Relaxed structures: W3ZrS6Te2

In W3ZrS6Te2, a fraction x of the W atoms was replaced by Mo. Every composition used one cell of 12 atoms with 3 of these sites, and the atoms and the lattice relaxed.

MoW2ZrS6Te2 (Imm2), relaxed in rVV10:
{"group": "Imm2", "cell": {"a": 3.392, "b": 25.982, "c": 5.882}, "sites": [["Mo", "2b", 0, 0.5, 0.3471], ["S", "4d", 0, 0.0588, 0.6893], ["S", "4d", 0, 0.1939, 0.3261], ["S", "4d", 0, 0.4372, 0.6642], ["Te", "4d", 0, 0.3258, 0.3249], ["W", "4d", 0, 0.2502, 0.6578], ["Zr", "2a", 0, 0, 0.3281]]}

Mo2WZrS6Te2 (Cm), relaxed in rVV10:
{"group": "Cm", "cell": {"a": 26.588, "b": 3.394, "c": 5.887, "beta": 102.73}, "sites": [["Mo", "2a", 0, 0.5, 0.1532], ["Mo", "2a", 0.2498, 0.5, 0.0904], ["S", "2a", 0.0589, 0, 0.3696], ["S", "2a", 0.0629, 0.5, 0.8988], ["S", "2a", 0.1939, 0, 0.8666], ["S", "2a", 0.3059, 0.5, 0.4803], ["S", "2a", 0.4371, 0, 0.7736], ["S", "2a", 0.4412, 0.5, 0.2523], ["Te", "2a", 0.1744, 0.5, 0.3484], ["Te", "2a", 0.3259, 0, 0.0011], ["W", "2a", 0.2502, 0, 0.5933], ["Zr", "2a", 0.5, 0.5, 0.6723]]}

Mo3ZrS6Te2 (Imm2), relaxed in rVV10:
{"group": "Imm2", "cell": {"a": 3.394, "b": 25.869, "c": 5.89}, "sites": [["Mo", "2b", 0, 0.5, 0.3466], ["Mo", "4d", 0, 0.2503, 0.6585], ["S", "4d", 0, 0.059, 0.6887], ["S", "4d", 0, 0.194, 0.3268], ["S", "4d", 0, 0.437, 0.6633], ["Te", "4d", 0, 0.3257, 0.3257], ["Zr", "2a", 0, 0, 0.3273]]}
